Relaxed structures: SbSI

One point defect at a time was put into SbSI: I-on-S antisite; S interstitial. The perfect cell has 24 atoms. Its lattice was held, and the atoms relaxed.

A neutral I-on-S antisite in SbSI (Pnma), 24-atom cell, relaxed in PBE+D3(BJ) (VASP):
24
Lattice="0 -8.1097 0 8.435 0 0 0 4.0548 10.1087" pbc="T T T"
S 7.11 -1.014 0.423
I 6.841 -5.069 0.659
Sb 1.464 -5.069 1.197
Sb 1.061 -1.014 1.281
I 4.033 -7.159 1.791
I 4.033 -2.979 1.791
I 8.399 -3.008 3.323
I 8.399 0.981 3.323
Sb 5.259 -5.069 3.912
Sb 5.347 -1.014 3.852
S 2.851 -5.069 4.566
S 2.93 -1.014 4.582
S 5.539 -3.083 5.589
S 5.539 1.056 5.589
Sb 3.121 -3.027 6.306
Sb 3.121 1 6.306
I 0.117 -5.069 6.689
I 0.053 -1.014 6.736
I 4.245 -1.014 8.321
I 4.284 3.041 8.408
Sb 7.4 -3.149 8.733
Sb 7.4 1.122 8.733
S 1.336 -3.007 9.597
S 1.336 0.979 9.597

A neutral S interstitial in SbSI (Pnma), 24-atom cell, relaxed in PBE+D3(BJ) (VASP):
25
Lattice="0 -8.1097 0 8.435 0 0 0 4.0548 10.1087" pbc="T T T"
S 7.063 -5.053 0.49
S 7.05 -1.053 0.48
Sb 1.034 -5.129 1.277
Sb 1.041 -1.046 1.255
I 3.96 -3.061 1.566
I 4.038 -7.111 1.652
I 8.332 1.077 3.266
I 8.324 -3.03 3.359
Sb 5.139 -5.019 3.566
Sb 5.378 -1.193 3.682
S 2.791 -4.995 4.49
S 3.021 -0.849 4.574
S 5.568 -3.12 5.399
S 6.383 -0.046 5.706
S 5.4 1.694 5.818
Sb 3.199 -2.887 6.295
Sb 2.948 1.189 6.289
I 0.063 -5.037 6.777
I 0.484 -1.172 7
I 4.215 -0.93 8.36
I 4.098 3.194 8.497
Sb 7.322 -3.054 8.874
Sb 7.366 1.016 8.885
S 1.293 1.053 9.625
S 1.262 -3.085 9.667
